Relaxed structures: HfSO5

In HfSO5, a fraction x of the S atoms was replaced by Te. Every composition used one cell of 28 atoms with 4 of these sites, and the atoms and the lattice relaxed.

HfSO5 (Pnma), relaxed in PBE (VASP):
{"group": "Pnma", "cell": {"a": 11.638, "b": 5.555, "c": 6.952}, "sites": [["Hf", "4c", 0.0605, 0.25, 0.8382], ["O", "4a", 0, 0, 0], ["O", "4c", 0.0803, 0.75, 0.3516], ["O", "4c", 0.2245, 0.25, 0.9616], ["O", "8d", 0.1329, 0.53, 0.6384], ["S", "4c", 0.154, 0.75, 0.5263]]}
